Au2InZn3 (P-4m2)

This crystal was built from Au2InAl3 (P-4m2) by replacing Al by Zn.

Structure relaxed by r2SCAN in our DFT code. Relaxed separately: the hybrid HSE06 (our DFT code).

Computing times, on virtual CPUs of a shared AMD EPYC server
Method | k-points | One run
r2SCAN (our DFT code) | 9×9×7 | 63 s on 1 CPU
MS2 (GPAW) | 9×9×7 | not given
HSE06 (our DFT code) | 7×7×6 | 60 s on 4 CPUs
One run is the wall time to compute the 6-atom cell from scratch, at fixed geometry with those k-points, plus any analysis of its bands, orbitals and charges, which differs between methods.

The plasma energy is the unscreened one, from the bands' slopes on the Fermi surface, which was sampled on a fine grid of its own, and not on the k-mesh. It is not the plasmon's energy, which is shifted by transitions between bands. Among metals that have been measured, Drude fits to optical data mostly come within 10% of such values for simple and noble metals. They are up to about 40% lower for transition metals and their compounds, and lower still for strongly correlated ones. The mean over directions is a root mean square. Spin-orbit coupling can matter with Au: in tests on metals with 5d elements, it lowered the plasma energy by 5% typically and 17% at most. The product ρλ of resistivity and mean free path follows from the Fermi surface alone, which was sampled on a fine grid of its own, and not on the k-mesh. It assumes one mean free path λ for all electrons, and gives neither ρ nor λ by itself. The smaller it is, the less resistivity a thin film's or wire's surfaces add. As a guide to real films it is rough: among metals that have been measured, fits to resistivity against thickness match it for some, and are larger for most, at times tenfold. The mean over directions is a harmonic one. Spin-orbit coupling can matter with Au: in tests on W and Pt, it raised ρλ by 10 to 25%. HSE06 tends to make a metal's bands too wide and its moments too large, so a GGA is often nearer to measurement.

{"space_group": "P-4m2 (No. 115)", "abc_angstrom": [4.421, 4.421, 5.981], "angles": [90, 90, 90], "sites": [["Zn", "1b", 0.5, 0.5, 0], ["Zn", "1c", 0.5, 0.5, 0.5], ["Zn", "1d", 0, 0, 0.5], ["In", "1a", 0, 0, 0], ["Au", "2g", 0, 0.5, 0.2669]]}

Formation energy (eV/atom): r2SCAN gives −0.177, HSE06 gives −0.168
Volume per atom (Å³): r2SCAN gives 19.49, HSE06 gives 20.01
Drude plasma energy (mean over directions), in eV: r2SCAN gives 8.05
Resistivity times mean free path, ρλ (mean over directions), in 10⁻¹⁶ Ω m²: r2SCAN gives 9.5

It has no band gap in r2SCAN. It has none in HSE06 either. Local-orbital LDA in the program SIESTA disagrees on the formation energy, giving −0.005 eV/atom.

At 0 K, PBEsol in our DFT code finds almost no stiffness against one strain, though PBEsol in the program VASP finds no imaginary vibration at the zone centre.